Crystal record: FeGaSn (Pmmm)

This crystal was built from FeGaAl (Pmmm) by replacing Al by Sn.

How was it computed?
Structure relaxed by PBEsol in the program VASP. Also run on that structure: the hybrid HSE06 (VASP). Relaxed separately: the machine-learned potential MACE-MPA-0 and r2SCAN (GPAW).

Computing times, on virtual CPUs of a shared Intel Xeon server
Method | k-points | One run
PBEsol (VASP) | 15×10×10 | not given
rMS-RPBEl (VASP) | 15×10×10 | not given
r2SCAN (GPAW) | 15×10×10 | 63 s on 8 CPUs
HSE06 (VASP) | 12×8×8 | not given
RPA@r2SCAN (VASP) | n/a | not given
MACE-MPA-0 | n/a | under 1 s on 1 CPU
One run is the wall time to compute the 3-atom cell from scratch, at fixed geometry with those k-points, plus any analysis of its bands, orbitals and charges, which differs between methods. HSE06 (VASP) takes its exact exchange from every second k-point along each axis. The RPA's time for a cell covers about twenty starts of its program, on the primitive cell and several k-meshes, which count as one run.

A machine-learned potential finds that this structure, once disturbed, distorts and gains at least 59 meV per atom. The properties listed below are for a state without spin. A further run found that under PBEsol a magnetic state lies lower, so the missing moment comes from the set-up and isn't that functional's prediction. Bulk FeGaSn was computed without spin, since parallel spins gain little or nothing in it. At its relaxed geometry under PBEsol, an antiparallel start keeps its moments and ends about 25 meV per magnetic atom lower, so the moment, gap and stability given are not the ground state's. The Fermi velocity is from interpolated bands, which at times puts it 10 to 20% too low. HSE06 tends to make a metal's bands too wide and its moments too large, so a GGA is often nearer to measurement. The density of states is a broadened average over interpolated bands, and can be 20% or more from the value at the Fermi level itself.

Where are the atoms?
The crystal is orthorhombic, Pmmm (No. 47), with a = 2.853 Å, b = 4.062 Å, c = 4.316 Å. Its sites are Sn 1d (1/2, 0, 1/2); Fe 1a (0, 0, 0); Ga 1f (1/2, 1/2, 0).

What does the calculation predict?
Property | PBEsol | HSE06 | MACE-MPA-0 | r2SCAN
Formation energy (eV/atom) | −0.002 | n/a | 0.022 | n/a
Volume per atom (Å³) | 16.67 | n/a | 17.68 | 16.94
Bulk modulus (GPa) | n/a | n/a | 78 | n/a
Density of states at E_F (states/eV per atom) | 0.78 | 0.40 | n/a | 0.69
Mean Fermi velocity (10⁵ m/s) | 4.0 | 7.1 | n/a | 4.4

It has no band gap in PBEsol, and the states at the Fermi level are mainly Fe d. It has none in HSE06 either.

What is known of its stability?
At 0 K, MACE-MPA-0 finds it unstable, with imaginary vibration in a supercell of 48 atoms (down to 51i cm⁻¹). The RPA's numerical error is about 5 meV per atom in a crystal with a clear gap and 15 in one without, or at times three times that, so it doesn't resolve smaller differences. Its formation energies count from magnetic elements whose own energies can be 0.1 to 0.2 eV per atom off. In RPA@r2SCAN (VASP), at the PBEsol geometry and so with some strain energy, this crystal's formation energy from the elements is 0.052 eV/atom.